Crystal record: Gd5AsSb4 (I4/mmm)

This crystal was derived from Y5AsSb4 (I4/mmm) by replacing Y by Gd.

Method
Structure relaxed by PBEsol in the program VASP. Relaxed separately: the machine-learned potential MACE-MPA-0.

Computing times, on virtual CPUs of a shared AMD EPYC server
Method | k-points | One run
PBEsol (VASP) | 7×7×7 | 20 min on 16 CPUs
MS-PBEl (VASP) | 7×7×7 | 40 min on 16 CPUs
MACE-MPA-0 | n/a | under 1 s on 1 CPU
One run is the wall time to compute the 10-atom cell from scratch, at fixed geometry with those k-points, plus any analysis of its bands, orbitals and charges, which differs between methods.

PBEsol: Without U the 4f levels lie too near the Fermi level. The density of states is a broadened average over interpolated bands, and can be 20% or more from the value at the Fermi level itself. The spins were started parallel, and another order may lie lower.

Structure
Tetragonal, I4/mmm (No. 139), with a = 4.319 Å, c = 30.472 Å
As 2b (0, 0, 1/2)
Gd 2a (0, 0, 0), 4e (0, 0, 0.2004), 4e (0, 0, 0.4047)
Sb 4e (0, 0, 0.0997), 4e (0, 0, 0.3020)

Properties
Property | Method and value
Formation energy (eV/atom) | PBEsol gives −1.242, MACE-MPA-0 gives −1.220
Spin moment per atom (μB) | PBEsol gives 3.49
Volume per atom (Å³) | PBEsol gives 28.43, MACE-MPA-0 gives 29.81
Bulk modulus (GPa) | MACE-MPA-0 gives 58
Density of states at E_F (states/eV per atom) | PBEsol gives 0.14
Shear modulus (GPa) | MACE-MPA-0 gives 34
Debye temperature from elasticity (K) | MACE-MPA-0 gives 227
Highest phonon at Γ (cm⁻¹) | MACE-MPA-0 gives 163

It has no band gap in PBEsol, and the states at the Fermi level are mainly Gd f, Gd d and Sb p.

Stability
At 0 K, PBEsol in our DFT code finds no imaginary vibration at the zone centre.